Relaxed structures: GaAlBi2

Films of GaAlBi2 with (11-20) faces were cut to different thicknesses. Each has the bulk's composition, and bare surfaces. The in-plane lattice was held at the bulk's, and all atoms relaxed.

The (11-20) surface of GaAlBi2 (P3m1), 6.7 Å film, relaxed in PBEsol (GPAW):
12
Lattice="7.3545 0 0 0 7.7361 0 0 0 17.4699" pbc="T T F"
Bi 4.629 6.599 6.23
Bi 0.945 3.717 6.253
Ga 7.168 6.059 7.026
Al 3.497 4.273 7.075
Bi 1.044 0.098 8.735
Bi 4.752 2.459 8.735
Ga 0.179 2.819 8.735
Al 3.837 7.48 8.735
Al 3.497 4.273 10.395
Ga 7.168 6.059 10.444
Bi 0.945 3.717 11.217
Bi 4.629 6.599 11.24
